Relaxed structures: Nb5Ru6Pd

Films of Nb5Ru6Pd with (001) faces were cut to different thicknesses. Each has the bulk's composition, and bare surfaces. Indices refer to the conventional cell of the ordered crystal (Immm). The in-plane lattice was held at the bulk's, and all atoms relaxed.

Nb5Ru6Pd (Immm), relaxed in PBEsol:
{"group": "Immm", "cell": {"a": 4.285, "b": 6.724, "c": 12.709}, "sites": [["Nb", "2a", 0, 0, 0], ["Nb", "4i", 0, 0, 0.3563], ["Nb", "4j", 0, 0.5, 0.3206], ["Pd", "2d", 0, 0.5, 0], ["Ru", "4h", 0, 0.2778, 0.5], ["Ru", "8l", 0, 0.2315, 0.1694]]}

The (001) surface of Nb5Ru6Pd (Immm), 6.4 Å film, relaxed in r2SCAN:
12
Lattice="6.736 0 0 0 4.3236 0 0 0 17.5613" pbc="T T F"
Nb 3.368 0 6.483
Ru 1.815 2.162 6.731
Ru 4.921 2.162 6.731
Nb 0 0 6.92
Ru 1.868 0 8.781
Ru 4.868 0 8.781
Pd 0 2.162 8.781
Nb 3.368 2.162 8.781
Nb 0 0 10.641
Ru 1.815 2.162 10.83
Ru 4.921 2.162 10.83
Nb 3.368 0 11.078

The (001) surface of Nb5Ru6Pd (Immm), 6.4 Å film, relaxed in PBEsol:
12
Lattice="6.7236 0 0 0 4.2849 0 0 0 17.5613" pbc="T T F"
Nb 3.362 0 6.507
Ru 1.807 2.142 6.747
Ru 4.917 2.142 6.747
Nb 0 0 6.932
Ru 1.862 0 8.781
Ru 4.862 0 8.781
Pd 0 2.142 8.781
Nb 3.362 2.142 8.781
Nb 0 0 10.63
Ru 1.807 2.142 10.814
Ru 4.917 2.142 10.814
Nb 3.362 0 11.054

The (001) surface of Nb5Ru6Pd (Immm), 12.7 Å film, relaxed in r2SCAN:
24
Lattice="6.736 0 0 0 4.3236 0 0 0 23.9158" pbc="T T F"
Nb 3.368 0 6.38
Ru 1.831 2.162 6.716
Ru 4.905 2.162 6.716
Nb 0 0 6.938
Nb 3.368 2.162 8.666
Ru 1.867 0 8.789
Ru 4.869 0 8.789
Pd 0 2.162 8.779
Nb 0 0 10.622
Ru 1.803 2.162 10.938
Ru 4.933 2.162 10.938
Nb 3.368 0 11.009
Nb 0 2.162 12.906
Ru 1.565 0 12.977
Ru 5.171 0 12.977
Nb 3.368 2.162 13.293
Pd 3.368 0 15.137
Ru 1.501 2.162 15.127
Ru 5.235 2.162 15.127
Nb 0 0 15.249
Nb 3.368 2.162 16.978
Ru 1.537 0 17.2
Ru 5.199 0 17.2
Nb 0 2.162 17.535

The (001) surface of Nb5Ru6Pd (Immm), 12.7 Å film, relaxed in PBEsol:
24
Lattice="6.7236 0 0 0 4.2849 0 0 0 23.9158" pbc="T T F"
Nb 3.362 0 6.434
Ru 1.821 2.142 6.759
Ru 4.903 2.142 6.759
Nb 0 0 6.974
Nb 3.362 2.142 8.701
Ru 1.862 0 8.808
Ru 4.861 0 8.808
Pd 0 2.142 8.813
Nb 0 0 10.631
Ru 1.797 2.142 10.941
Ru 4.927 2.142 10.941
Nb 3.362 0 11.026
Nb 0 2.142 12.89
Ru 1.565 0 12.975
Ru 5.159 0 12.975
Nb 3.362 2.142 13.285
Pd 3.362 0 15.103
Ru 1.5 2.142 15.108
Ru 5.224 2.142 15.108
Nb 0 0 15.215
Nb 3.362 2.142 16.942
Ru 1.541 0 17.157
Ru 5.182 0 17.157
Nb 0 2.142 17.482

The (001) surface of Nb5Ru6Pd (Immm), 19.1 Å film, relaxed in r2SCAN:
36
Lattice="6.736 0 0 0 4.3236 0 0 0 30.2704" pbc="T T F"
Nb 3.368 0 6.344
Ru 1.826 2.162 6.688
Ru 4.91 2.162 6.688
Nb 0 0 6.91
Nb 3.368 2.162 8.625
Ru 1.87 0 8.765
Ru 4.866 0 8.765
Pd 0 2.162 8.763
Nb 0 0 10.579
Ru 1.813 2.162 10.922
Ru 4.923 2.162 10.922
Nb 3.368 0 10.968
Nb 0 2.162 12.835
Ru 1.562 0 12.964
Ru 5.174 0 12.964
Nb 3.368 2.162 13.283
Nb 0 0 15.135
Pd 3.368 0 15.135
Ru 1.494 2.162 15.135
Ru 5.242 2.162 15.135
Nb 3.368 2.162 16.987
Ru 1.562 0 17.307
Ru 5.174 0 17.307
Nb 0 2.162 17.436
Nb 3.368 0 19.303
Ru 1.813 2.162 19.348
Ru 4.923 2.162 19.348
Nb 0 0 19.692
Ru 1.87 0 21.505
Ru 4.866 0 21.505
Pd 0 2.162 21.508
Nb 3.368 2.162 21.645
Nb 0 0 23.36
Ru 1.826 2.162 23.582
Ru 4.91 2.162 23.582
Nb 3.368 0 23.927

The (001) surface of Nb5Ru6Pd (Immm), 19.1 Å film, relaxed in PBEsol:
36
Lattice="6.7236 0 0 0 4.2849 0 0 0 30.2704" pbc="T T F"
Nb 3.362 0 6.427
Ru 1.814 2.142 6.759
Ru 4.909 2.142 6.759
Nb 0 0 6.973
Nb 3.362 2.142 8.689
Ru 1.865 0 8.809
Ru 4.858 0 8.809
Pd 0 2.142 8.824
Nb 0 0 10.619
Ru 1.808 2.142 10.949
Ru 4.916 2.142 10.949
Nb 3.362 0 11.014
Nb 0 2.142 12.85
Ru 1.564 0 12.986
Ru 5.159 0 12.986
Nb 3.362 2.142 13.3
Nb 0 0 15.135
Pd 3.362 0 15.135
Ru 1.495 2.142 15.135
Ru 5.229 2.142 15.135
Nb 3.362 2.142 16.97
Ru 1.564 0 17.285
Ru 5.159 0 17.285
Nb 0 2.142 17.421
Nb 3.362 0 19.257
Ru 1.808 2.142 19.321
Ru 4.916 2.142 19.321
Nb 0 0 19.651
Pd 0 2.142 21.447
Ru 1.865 0 21.462
Ru 4.858 0 21.462
Nb 3.362 2.142 21.581
Nb 0 0 23.297
Ru 1.814 2.142 23.511
Ru 4.909 2.142 23.511
Nb 3.362 0 23.843
